Relaxed structures: CH4N2S

In CH4N2S, every S atom was replaced by O, Se or Te. Each began in the structure of CH4N2S, and the atoms and the lattice relaxed within its symmetry.

CH4N2S (Pmc21), relaxed in r2SCAN+D3(BJ)-ATM+SOC (our DFT code):
{"group": "Pmc2_1", "cell": {"a": 8.465, "b": 5.495, "c": 7.347}, "sites": [["C", "2a", 0, 0.0296, 0.0747], ["C", "2b", 0.5, 0.3746, 0.9061], ["H", "4c", 0.1328, 0.2709, 0.6267], ["H", "4c", 0.2405, 0.0079, 0.577], ["H", "4c", 0.2602, 0.413, 0.901], ["H", "4c", 0.3674, 0.3683, 0.2775], ["N", "4c", 0.1346, 0.0919, 0.5949], ["N", "4c", 0.3649, 0.476, 0.8521], ["S", "2a", 0, 0.3331, 0.0218], ["S", "2b", 0.5, 0.1204, 0.0407]]}

CH4N2O (Pnma), relaxed in HSE06+D3 (VASP):
{"group": "Pnma", "cell": {"a": 7.579, "b": 7.105, "c": 4.848}, "sites": [["C", "4c", 0.0934, 0.75, 0.8493], ["H", "8d", 0.0782, 0.033, 0.7932], ["H", "8d", 0.1735, 0.5891, 0.5236], ["N", "8d", 0.1362, 0.5877, 0.723], ["O", "4c", 0.0219, 0.75, 0.0836]]}

CH4N2O (Pnma), relaxed in rVV10 (our DFT code):
{"group": "Pnma", "cell": {"a": 7.609, "b": 7.204, "c": 4.735}, "sites": [["C", "4c", 0.0979, 0.75, 0.8522], ["H", "8d", 0.0788, 0.0312, 0.7907], ["H", "8d", 0.1614, 0.5924, 0.505], ["N", "8d", 0.1373, 0.5885, 0.7168], ["O", "4c", 0.0352, 0.75, 0.1014]]}

CH4N2O (Pnma), relaxed in r2SCAN+D3(BJ) (our DFT code):
{"group": "Pnma", "cell": {"a": 7.393, "b": 7.247, "c": 4.721}, "sites": [["C", "4c", 0.0965, 0.75, 0.8543], ["H", "8d", 0.0784, 0.0275, 0.7923], ["H", "8d", 0.1581, 0.5961, 0.5068], ["N", "8d", 0.1352, 0.5912, 0.7176], ["O", "4c", 0.0354, 0.75, 0.1028]]}

CH4N2O (Pnma), relaxed in r2SCAN+D3(BJ)-ATM+SOC (our DFT code):
{"group": "Pnma", "cell": {"a": 7.481, "b": 7.24, "c": 4.728}, "sites": [["C", "4c", 0.0965, 0.75, 0.8542], ["H", "8d", 0.0788, 0.0277, 0.7927], ["H", "8d", 0.1572, 0.5957, 0.5072], ["N", "8d", 0.1349, 0.591, 0.7177], ["O", "4c", 0.0359, 0.75, 0.1022]]}

CH4N2Se (Pmc21), relaxed in HSE06+D3 (VASP):
{"group": "Pmc2_1", "cell": {"a": 8.741, "b": 5.7, "c": 7.715}, "sites": [["C", "2a", 0, 0.0424, 0.0742], ["C", "2b", 0.5, 0.3866, 0.9012], ["H", "4c", 0.1294, 0.2386, 0.6414], ["H", "4c", 0.2325, 0.0089, 0.0783], ["H", "4c", 0.2679, 0.4213, 0.8964], ["H", "4c", 0.3709, 0.3711, 0.2755], ["N", "4c", 0.1301, 0.0703, 0.5999], ["N", "4c", 0.3695, 0.4824, 0.8507], ["Se", "2a", 0, 0.3543, 0.0005], ["Se", "2b", 0.5, 0.1194, 0.0414]]}

CH4N2Se (Pmc21), relaxed in rVV10 (our DFT code):
{"group": "Pmc2_1", "cell": {"a": 8.784, "b": 5.667, "c": 7.569}, "sites": [["C", "2a", 0, 0.0424, 0.0796], ["C", "2b", 0.5, 0.3891, 0.8937], ["H", "4c", 0.1298, 0.2436, 0.6484], ["H", "4c", 0.2339, 0.007, 0.0814], ["H", "4c", 0.2666, 0.4276, 0.8921], ["H", "4c", 0.3706, 0.3549, 0.2749], ["N", "4c", 0.1309, 0.0719, 0.6065], ["N", "4c", 0.3688, 0.4899, 0.8451], ["Se", "2a", 0, 0.3614, 0.0028], ["Se", "2b", 0.5, 0.1067, 0.029]]}

CH4N2Se (Pmc21), relaxed in r2SCAN+D3(BJ) (our DFT code):
{"group": "Pmc2_1", "cell": {"a": 8.7, "b": 5.665, "c": 7.55}, "sites": [["C", "2a", 0, 0.0375, 0.0828], ["C", "2b", 0.5, 0.3841, 0.8923], ["H", "4c", 0.1298, 0.2481, 0.6463], ["H", "4c", 0.2337, 0.0027, 0.0838], ["H", "4c", 0.2669, 0.4217, 0.8908], ["H", "4c", 0.3703, 0.3646, 0.2713], ["N", "4c", 0.131, 0.0768, 0.6078], ["N", "4c", 0.3685, 0.4825, 0.8422], ["Se", "2a", 0, 0.3535, 0.0118], ["Se", "2b", 0.5, 0.1099, 0.0301]]}

CH4N2Se (Pmc21), relaxed in r2SCAN+D3(BJ)-ATM+SOC (our DFT code):
{"group": "Pmc2_1", "cell": {"a": 8.735, "b": 5.68, "c": 7.595}, "sites": [["C", "2a", 0, 0.0375, 0.0795], ["C", "2b", 0.5, 0.3825, 0.8954], ["H", "4c", 0.1293, 0.2466, 0.6448], ["H", "4c", 0.2329, 0.0031, 0.0822], ["H", "4c", 0.2677, 0.4197, 0.8928], ["H", "4c", 0.371, 0.3686, 0.2729], ["N", "4c", 0.1305, 0.0765, 0.6046], ["N", "4c", 0.3691, 0.48, 0.8446], ["Se", "2a", 0, 0.3524, 0.0081], ["Se", "2b", 0.5, 0.1115, 0.0351]]}

CH4N2Te (Pnma), relaxed in HSE06+D3 (VASP):
{"group": "Pnma", "cell": {"a": 8.219, "b": 9.114, "c": 6.026}, "sites": [["C", "4c", 0.1387, 0.75, 0.6297], ["H", "8d", 0.1421, 0.5281, 0.6668], ["H", "8d", 0.2384, 0.1269, 0.354], ["N", "8d", 0.1892, 0.6254, 0.7171], ["Te", "4c", 0.0144, 0.25, 0.6486]]}

CH4N2Te (Pnma), relaxed in rVV10 (our DFT code):
{"group": "Pnma", "cell": {"a": 8.31, "b": 9.185, "c": 5.745}, "sites": [["C", "4c", 0.1332, 0.75, 0.6307], ["H", "8d", 0.1342, 0.5273, 0.6744], ["H", "8d", 0.2485, 0.1273, 0.3738], ["N", "8d", 0.1831, 0.6251, 0.7244], ["Te", "4c", 0.0185, 0.25, 0.6686]]}

CH4N2Te (Pnma), relaxed in r2SCAN+D3(BJ) (our DFT code):
{"group": "Pnma", "cell": {"a": 8.353, "b": 9.072, "c": 5.74}, "sites": [["C", "4c", 0.1401, 0.75, 0.6254], ["H", "8d", 0.1415, 0.527, 0.6689], ["H", "8d", 0.2381, 0.1271, 0.361], ["N", "8d", 0.1917, 0.6246, 0.7159], ["Te", "4c", 0.0137, 0.25, 0.664]]}

CH4N2Te (Pnma), relaxed in r2SCAN+D3(BJ)-ATM+SOC (our DFT code):
{"group": "Pnma", "cell": {"a": 8.352, "b": 9.091, "c": 5.786}, "sites": [["C", "4c", 0.1401, 0.75, 0.626], ["H", "8d", 0.1418, 0.5275, 0.6685], ["H", "8d", 0.2382, 0.1272, 0.36], ["N", "8d", 0.1916, 0.6248, 0.7159], ["Te", "4c", 0.0137, 0.25, 0.6619]]}

CH4N2Se (Pmc21), held on the lattice of CH4N2S, relaxed in HSE06+D3 (VASP):
{"group": "Pmc2_1", "cell": {"a": 8.451, "b": 5.493, "c": 7.508}, "sites": [["C", "2a", 0, 0.0807, 0.0908], ["C", "2b", 0.5, 0.4201, 0.872], ["H", "4c", 0.1327, 0.1985, 0.6829], ["H", "4c", 0.2395, 0.0384, 0.0846], ["H", "4c", 0.2605, 0.4621, 0.878], ["H", "4c", 0.3672, 0.3007, 0.2799], ["N", "4c", 0.1347, 0.0293, 0.6293], ["N", "4c", 0.3653, 0.4698, 0.3337], ["Se", "2a", 0, 0.389, 0.9876], ["Se", "2b", 0.5, 0.1114, 0.9747]]}

CH4N2Se (Pmc21), held on the lattice of CH4N2S, relaxed in rVV10 (our DFT code):
{"group": "Pmc2_1", "cell": {"a": 8.502, "b": 5.452, "c": 7.373}, "sites": [["C", "2a", 0, 0.0949, 0.1031], ["C", "2b", 0.5, 0.4058, 0.8593], ["H", "4c", 0.1321, 0.1902, 0.6971], ["H", "4c", 0.2399, 0.045, 0.0915], ["H", "4c", 0.2601, 0.4556, 0.871], ["H", "4c", 0.3679, 0.3084, 0.2665], ["N", "4c", 0.1353, 0.0158, 0.6454], ["N", "4c", 0.3647, 0.4832, 0.3173], ["Se", "2a", 0, 0.407, 0.9903], ["Se", "2b", 0.5, 0.0932, 0.9713]]}

CH4N2Se (Pmc21), held on the lattice of CH4N2S, relaxed in r2SCAN+D3(BJ) (our DFT code):
{"group": "Pmc2_1", "cell": {"a": 8.455, "b": 5.466, "c": 7.317}, "sites": [["C", "2a", 0, 0.0799, 0.0954], ["C", "2b", 0.5, 0.4205, 0.8672], ["H", "4c", 0.1326, 0.2059, 0.6816], ["H", "4c", 0.2394, 0.0361, 0.0855], ["H", "4c", 0.2606, 0.4643, 0.8771], ["H", "4c", 0.3674, 0.2933, 0.2815], ["N", "4c", 0.1351, 0.032, 0.6334], ["N", "4c", 0.3649, 0.4674, 0.3294], ["Se", "2a", 0, 0.393, 0.9947], ["Se", "2b", 0.5, 0.1072, 0.9674]]}

CH4N2Se (Pmc21), held on the lattice of CH4N2S, relaxed in r2SCAN+D3(BJ)-ATM+SOC (our DFT code):
{"group": "Pmc2_1", "cell": {"a": 8.469, "b": 5.487, "c": 7.354}, "sites": [["C", "2a", 0, 0.0802, 0.0946], ["C", "2b", 0.5, 0.4201, 0.8681], ["H", "4c", 0.1324, 0.2038, 0.6821], ["H", "4c", 0.239, 0.0365, 0.0854], ["H", "4c", 0.261, 0.4637, 0.8772], ["H", "4c", 0.3676, 0.2959, 0.2807], ["N", "4c", 0.1348, 0.0312, 0.6327], ["N", "4c", 0.3652, 0.4685, 0.33], ["Se", "2a", 0, 0.3919, 0.9935], ["Se", "2b", 0.5, 0.1084, 0.9691]]}
